Relaxed structures: Fe2Pt

One point defect at a time was put into Fe2Pt: Fe vacancy; Fe-on-Pt antisite. The perfect cell has 24 atoms. Its lattice was held, and the atoms relaxed.

Fe2Pt (Fd-3m), spin-polarized, relaxed in PBEsol (GPAW):
{"group": "Fd-3m", "origin": 2, "cell": {"a": 6.683}, "sites": [["Fe", "16c", 0, 0, 0], ["Pt", "8b", 0.125, 0.125, 0.625]]}

A neutral Fe vacancy in Fe2Pt (Fd-3m), 24-atom cell, spin-polarized, relaxed in r2SCAN (VASP):
{"group": "R-3m", "cell": {"a": 9.585, "c": 11.739}, "sites": [["Fe", "9e", 0, 0.5, 0], ["Fe", "18g", 0, 0.2501, 0.5], ["Fe", "18h", 0.0825, 0.1651, 0.1505], ["Pt", "6c", 0, 0, 0.3712], ["Pt", "18h", 0.0055, 0.5027, 0.3773]]}

A neutral Fe vacancy in Fe2Pt (Fd-3m), 24-atom cell, spin-polarized, relaxed in PBEsol (GPAW):
{"group": "R-3m", "cell": {"a": 9.452, "c": 11.576}, "sites": [["Fe", "9e", 0, 0.5, 0], ["Fe", "18g", 0, 0.2496, 0.5], ["Fe", "18h", 0.0825, 0.1649, 0.1541], ["Pt", "6c", 0, 0, 0.3723], ["Pt", "18h", 0.0039, 0.502, 0.3772]]}

A neutral Fe-on-Pt antisite in Fe2Pt (Fd-3m), 24-atom cell, spin-polarized, relaxed in r2SCAN (VASP):
{"group": "P-43m", "cell": {"a": 6.777}, "sites": [["Fe", "1a", 0, 0, 0], ["Fe", "4e", 0.3756, 0.3756, 0.3756], ["Fe", "12i", 0.125, 0.125, 0.3734], ["Pt", "3c", 0, 0.5, 0.5], ["Pt", "4e", 0.2465, 0.2465, 0.7535]]}

A neutral Fe-on-Pt antisite in Fe2Pt (Fd-3m), 24-atom cell, spin-polarized, relaxed in PBEsol (GPAW):
{"group": "P-43m", "cell": {"a": 6.683}, "sites": [["Fe", "1a", 0, 0, 0], ["Fe", "4e", 0.375, 0.375, 0.375], ["Fe", "12i", 0.1241, 0.1241, 0.3728], ["Pt", "3c", 0, 0.5, 0.5], ["Pt", "4e", 0.2483, 0.2483, 0.7517]]}
